Relaxed structures: SrTiO3

Films of SrTiO3 with (100) faces were cut to different thicknesses. Each has the bulk's composition, and bare surfaces. The in-plane lattice was held at the bulk's, and all atoms relaxed.

The (100) surface of SrTiO3 (I4/mcm), 5.6 Å film, relaxed in PBE:
20
Lattice="7.893 0 0 0 5.5552 0 0 0 18.3121" pbc="T T F"
O 5.92 0.066 6.807
O 1.973 2.711 6.807
Sr 0 1.389 7.504
Sr 3.946 1.389 7.504
Ti 1.973 3.941 8.091
O 0 4.166 8.063
O 3.946 4.166 8.063
Ti 5.92 4.392 8.091
O 1.973 0.345 8.555
O 5.92 2.432 8.555
O 1.973 3.123 9.757
O 5.92 5.21 9.757
Ti 1.973 1.163 10.222
O 0 1.389 10.249
O 3.946 1.389 10.249
Ti 5.92 1.614 10.222
Sr 0 4.166 10.808
Sr 3.946 4.166 10.808
O 5.92 2.844 11.505
O 1.973 5.489 11.505
